Relaxed structures: Rb3Bi

In Rb3Bi, a fraction x of the Rb atoms was replaced by K. Every composition used one cell of 4 atoms with 3 of these sites, and the atoms and the lattice relaxed.

KRb2Bi (F-43m), relaxed in PBE (ABINIT):
{"group": "F-43m", "cell": {"a": 8.984}, "sites": [["Bi", "4a", 0, 0, 0], ["K", "4c", 0.25, 0.25, 0.25], ["Rb", "4b", 0, 0, 0.5], ["Rb", "4d", 0.25, 0.25, 0.75]]}

KRb2Bi (F-43m), relaxed in PBE+D3 (GPAW):
{"group": "F-43m", "cell": {"a": 8.882}, "sites": [["Bi", "4a", 0, 0, 0], ["K", "4d", 0.25, 0.25, 0.75], ["Rb", "4b", 0, 0, 0.5], ["Rb", "4c", 0.25, 0.25, 0.25]]}

KRb2Bi (F-43m), relaxed in LDA (CP2K):
{"group": "F-43m", "cell": {"a": 8.562}, "sites": [["Bi", "4a", 0, 0, 0], ["K", "4c", 0.25, 0.25, 0.25], ["Rb", "4b", 0, 0, 0.5], ["Rb", "4d", 0.25, 0.25, 0.75]]}

K2RbBi (Fm-3m), relaxed in PBE (ABINIT):
{"group": "Fm-3m", "cell": {"a": 8.819}, "sites": [["Bi", "4a", 0, 0, 0], ["K", "8c", 0.25, 0.25, 0.25], ["Rb", "4b", 0, 0, 0.5]]}

K2RbBi (Fm-3m), relaxed in PBE+D3 (GPAW):
{"group": "Fm-3m", "cell": {"a": 8.712}, "sites": [["Bi", "4a", 0, 0, 0], ["K", "8c", 0.25, 0.25, 0.25], ["Rb", "4b", 0, 0, 0.5]]}

K3Bi (Fm-3m), relaxed in PBE+D3 (GPAW):
{"group": "Fm-3m", "cell": {"a": 8.613}, "sites": [["Bi", "4a", 0, 0, 0], ["K", "4b", 0, 0, 0.5], ["K", "8c", 0.25, 0.25, 0.25]]}
